Relaxed structures: Te

The outermost plane of Te on both faces of a (0001) film of Te was replaced by S or Se. The film has 7 atoms in its cell. They relaxed, at the in-plane lattice that an earlier step gave it.

A (0001) film of Te, about 14 Å thick, relaxed in PBEsol (VASP) (doubtful):
7
Lattice="4.3193 0 0 -2.1596 3.7406 0 0 0 24.9962" pbc="T T F"
Te 3.373 0.9 6.838
Te 1.23 2.485 8.603
Te -1.025 3.627 10.49
Te -0.639 1.108 12.498
Te 1.691 2.701 14.506
Te 1.553 0.178 16.394
Te -0.307 1.269 18.158

A (0001) film of Te, about 14 Å thick, with S for the outermost Te, relaxed in PBEsol (VASP):
7
Lattice="4.3193 0 0 -2.1596 3.7406 0 0 0 24.2877" pbc="T T F"
S 3.337 0.934 6.964
Te 1.428 2.689 8.18
Te -0.929 3.615 10.165
Te -0.572 0.99 12.144
Te 1.653 2.612 14.122
Te 1.277 0.108 16.108
S -0.318 1.317 17.323

A (0001) film of Te, about 14 Å thick, with Se for the outermost Te, relaxed in PBEsol (VASP):
7
Lattice="4.3193 0 0 -2.1596 3.7406 0 0 0 24.2877" pbc="T T F"
Se 3.337 0.905 6.799
Te 1.335 2.602 8.224
Te -0.957 3.634 10.161
Te -0.596 1.033 12.144
Te 1.651 2.646 14.127
Te 1.399 0.144 16.064
Se -0.293 1.304 17.489
